Crystal record: Y2NiCd (P21/m)

Y2NiCd was built from Y2NiZn (P21/m) by replacing Zn by Cd.

VASP relaxed the cell in r2SCAN, with PBE PAW potentials (Ni, Y_sv, Cd), a 500 eV cutoff, Gaussian smearing of 0.1 eV. A copy was also relaxed with PBEsol (VASP).

Computing times, on virtual CPUs of a shared Intel Xeon server
Method | k-points | One run
r2SCAN (VASP) | 8×9×6 | not given
r2SCAN (GPAW) | 8×9×6 | 13 min on 8 CPUs
PBEsol (VASP) | 8×9×6 | not given
One run is the wall time to compute the 8-atom cell from scratch, at fixed geometry with those k-points, plus any analysis of its bands, orbitals and charges, which differs between methods.

The properties listed below are for a state with no moment on Ni. The density of states is a broadened average over interpolated bands, and can be 20% or more from the value at the Fermi level itself.

{"space_group": "P21/m (No. 11)", "abc_angstrom": [6.17, 4.494, 7.207], "angles": [90, 111.06, 90], "sites": [["Ni", "2e", 0.8552, 0.25, 0.2049], ["Cd", "2e", 0.3948, 0.25, 0.7065], ["Y", "2e", 0.1542, 0.75, 0.4118], ["Y", "2e", 0.256, 0.25, 0.0704]]}

Property | Method and value
Formation energy (eV/atom) | r2SCAN gives −0.320, PBEsol gives −0.313
Volume per atom (Å³) | r2SCAN gives 23.31, PBEsol gives 22.34
Density of states at E_F (states/eV per atom) | r2SCAN gives 0.75, PBEsol gives 0.78

It has no band gap in r2SCAN. The machine-learned potential SevenNet-0 has no result, as it relaxes the parent to another structure.